Relaxed structures: YBi3O4Se2

Biaxial strain was applied to YBi3O4Se2 in the (001) plane. Positive strain is tensile. Indices refer to the conventional cell of the ordered crystal (Amm2). On the tetragonal axes of the simpler crystal in which Y and Bi aren't told apart, (001) is of the type {001}. The atoms and the rest of the lattice relaxed, so that the only stress is the imposed one.

YBi3O4Se2 (Amm2), relaxed in r2SCAN:
{"group": "Amm2", "cell": {"a": 5.473, "b": 5.473, "c": 12.238}, "sites": [["Bi", "2a", 0, 0, 0.6539], ["Bi", "2b", 0.5, 0, 0.1522], ["Bi", "2b", 0.5, 0, 0.8565], ["O", "8f", 0.2484, 0.2483, 0.2512], ["Se", "2a", 0, 0, 0.9904], ["Se", "2b", 0.5, 0, 0.4907], ["Y", "2a", 0, 0, 0.3516]]}

YBi3O4Se2 (Amm2), -1% biaxial strain in the (001) plane, relaxed in r2SCAN:
{"group": "Amm2", "cell": {"a": 5.42, "b": 5.42, "c": 12.327}, "sites": [["Bi", "2a", 0, 0, 0.3464], ["Bi", "2b", 0.5, 0, 0.1428], ["Bi", "2b", 0.5, 0, 0.8481], ["O", "8f", 0.2484, 0.2483, 0.7489], ["Se", "2a", 0, 0, 0.0101], ["Se", "2b", 0.5, 0, 0.5097], ["Y", "2a", 0, 0, 0.6475]]}

YBi3O4Se2 (Amm2), -1% biaxial strain in the (001) plane, relaxed in PBEsol:
{"group": "Amm2", "cell": {"a": 5.391, "b": 5.392, "c": 12.163}, "sites": [["Bi", "2a", 0, 0, 0.6503], ["Bi", "2b", 0.5, 0, 0.1484], ["Bi", "2b", 0.5, 0, 0.8572], ["O", "8f", 0.248, 0.2477, 0.2515], ["Se", "2a", 0, 0, 0.993], ["Se", "2b", 0.5, 0, 0.4932], ["Y", "2a", 0, 0, 0.3517]]}

YBi3O4Se2 (Amm2), -1% biaxial strain in the (001) plane, relaxed in r2SCAN+rVV10:
{"group": "Amm2", "cell": {"a": 5.399, "b": 5.399, "c": 12.224}, "sites": [["Bi", "2a", 0, 0, 0.6525], ["Bi", "2b", 0.5, 0, 0.1503], ["Bi", "2b", 0.5, 0, 0.8569], ["O", "8f", 0.2485, 0.2483, 0.2511], ["Se", "2a", 0, 0, 0.991], ["Se", "2b", 0.5, 0, 0.4913], ["Y", "2a", 0, 0, 0.3534]]}

YBi3O4Se2 (Amm2), -0.5% biaxial strain in the (001) plane, relaxed in r2SCAN:
{"group": "Amm2", "cell": {"a": 5.447, "b": 5.447, "c": 12.278}, "sites": [["Bi", "2a", 0, 0, 0.3463], ["Bi", "2b", 0.5, 0, 0.1433], ["Bi", "2b", 0.5, 0, 0.848], ["O", "8f", 0.2484, 0.2483, 0.7488], ["Se", "2a", 0, 0, 0.0097], ["Se", "2b", 0.5, 0, 0.5094], ["Y", "2a", 0, 0, 0.6479]]}

YBi3O4Se2 (Amm2), -0.5% biaxial strain in the (001) plane, relaxed in PBEsol:
{"group": "Amm2", "cell": {"a": 5.418, "b": 5.419, "c": 12.117}, "sites": [["Bi", "2a", 0, 0, 0.6504], ["Bi", "2b", 0.5, 0, 0.1485], ["Bi", "2b", 0.5, 0, 0.8569], ["O", "8f", 0.248, 0.2478, 0.2516], ["Se", "2a", 0, 0, 0.9932], ["Se", "2b", 0.5, 0, 0.4933], ["Y", "2a", 0, 0, 0.3513]]}

YBi3O4Se2 (Amm2), -0.5% biaxial strain in the (001) plane, relaxed in r2SCAN+rVV10:
{"group": "Amm2", "cell": {"a": 5.426, "b": 5.427, "c": 12.178}, "sites": [["Bi", "2a", 0, 0, 0.6526], ["Bi", "2b", 0.5, 0, 0.1505], ["Bi", "2b", 0.5, 0, 0.8566], ["O", "8f", 0.2485, 0.2484, 0.2512], ["Se", "2a", 0, 0, 0.9913], ["Se", "2b", 0.5, 0, 0.4915], ["Y", "2a", 0, 0, 0.3529]]}

YBi3O4Se2 (Amm2), +0.5% biaxial strain in the (001) plane, relaxed in r2SCAN:
{"group": "Amm2", "cell": {"a": 5.502, "b": 5.502, "c": 12.193}, "sites": [["Bi", "2a", 0, 0, 0.346], ["Bi", "2b", 0.5, 0, 0.1439], ["Bi", "2b", 0.5, 0, 0.8476], ["O", "8f", 0.2484, 0.2483, 0.7488], ["Se", "2a", 0, 0, 0.0093], ["Se", "2b", 0.5, 0, 0.5092], ["Y", "2a", 0, 0, 0.6489]]}

YBi3O4Se2 (Amm2), +0.5% biaxial strain in the (001) plane, relaxed in PBEsol:
{"group": "Amm2", "cell": {"a": 5.473, "b": 5.473, "c": 12.028}, "sites": [["Bi", "2a", 0, 0, 0.6507], ["Bi", "2b", 0.5, 0, 0.1489], ["Bi", "2b", 0.5, 0, 0.8563], ["O", "8f", 0.2479, 0.2478, 0.2516], ["Se", "2a", 0, 0, 0.9937], ["Se", "2b", 0.5, 0, 0.4936], ["Y", "2a", 0, 0, 0.3503]]}

YBi3O4Se2 (Amm2), +0.5% biaxial strain in the (001) plane, relaxed in r2SCAN+rVV10:
{"group": "Amm2", "cell": {"a": 5.481, "b": 5.481, "c": 12.088}, "sites": [["Bi", "2a", 0, 0, 0.6529], ["Bi", "2b", 0.5, 0, 0.1508], ["Bi", "2b", 0.5, 0, 0.856], ["O", "8f", 0.2485, 0.2484, 0.2512], ["Se", "2a", 0, 0, 0.9917], ["Se", "2b", 0.5, 0, 0.4918], ["Y", "2a", 0, 0, 0.352]]}

YBi3O4Se2 (Amm2), +1% biaxial strain in the (001) plane, relaxed in r2SCAN:
{"group": "Amm2", "cell": {"a": 5.529, "b": 5.529, "c": 12.149}, "sites": [["Bi", "2a", 0, 0, 0.6542], ["Bi", "2b", 0.5, 0, 0.1526], ["Bi", "2b", 0.5, 0, 0.8558], ["O", "8f", 0.2483, 0.2483, 0.2513], ["Se", "2a", 0, 0, 0.9909], ["Se", "2b", 0.5, 0, 0.491], ["Y", "2a", 0, 0, 0.3506]]}

YBi3O4Se2 (Amm2), +1% biaxial strain in the (001) plane, relaxed in PBEsol:
{"group": "Amm2", "cell": {"a": 5.5, "b": 5.5, "c": 11.984}, "sites": [["Bi", "2a", 0, 0, 0.6508], ["Bi", "2b", 0.5, 0, 0.1491], ["Bi", "2b", 0.5, 0, 0.8559], ["O", "8f", 0.2479, 0.2478, 0.2517], ["Se", "2a", 0, 0, 0.9939], ["Se", "2b", 0.5, 0, 0.4937], ["Y", "2a", 0, 0, 0.3498]]}

YBi3O4Se2 (Amm2), +1% biaxial strain in the (001) plane, relaxed in r2SCAN+rVV10:
{"group": "Amm2", "cell": {"a": 5.508, "b": 5.508, "c": 12.044}, "sites": [["Bi", "2a", 0, 0, 0.6531], ["Bi", "2b", 0.5, 0, 0.151], ["Bi", "2b", 0.5, 0, 0.8556], ["O", "8f", 0.2484, 0.2484, 0.2513], ["Se", "2a", 0, 0, 0.9919], ["Se", "2b", 0.5, 0, 0.4919], ["Y", "2a", 0, 0, 0.3514]]}

YBi3O4Se2 (Amm2), +1% biaxial strain in the (001) plane, other dimensions held, relaxed in r2SCAN:
{"group": "Amm2", "cell": {"a": 5.529, "b": 5.529, "c": 12.233}, "sites": [["Bi", "2a", 0, 0, 0.6548], ["Bi", "2b", 0.5, 0, 0.1534], ["Bi", "2b", 0.5, 0, 0.856], ["O", "8f", 0.2483, 0.2482, 0.2512], ["Se", "2a", 0, 0, 0.9901], ["Se", "2b", 0.5, 0, 0.4903], ["Y", "2a", 0, 0, 0.3503]]}

YBi3O4Se2 (Amm2), +1% biaxial strain in the (001) plane, other dimensions held, relaxed in PBEsol:
{"group": "Amm2", "cell": {"a": 5.5, "b": 5.5, "c": 12.072}, "sites": [["Bi", "2a", 0, 0, 0.6513], ["Bi", "2b", 0.5, 0, 0.1497], ["Bi", "2b", 0.5, 0, 0.8559], ["O", "8f", 0.2479, 0.2478, 0.2517], ["Se", "2a", 0, 0, 0.9935], ["Se", "2b", 0.5, 0, 0.4934], ["Y", "2a", 0, 0, 0.3493]]}

YBi3O4Se2 (Amm2), +1% biaxial strain in the (001) plane, other dimensions held, relaxed in r2SCAN+rVV10:
{"group": "Amm2", "cell": {"a": 5.508, "b": 5.508, "c": 12.135}, "sites": [["Bi", "2a", 0, 0, 0.6537], ["Bi", "2b", 0.5, 0, 0.1518], ["Bi", "2b", 0.5, 0, 0.8558], ["O", "8f", 0.2484, 0.2483, 0.2512], ["Se", "2a", 0, 0, 0.9913], ["Se", "2b", 0.5, 0, 0.4914], ["Y", "2a", 0, 0, 0.3511]]}
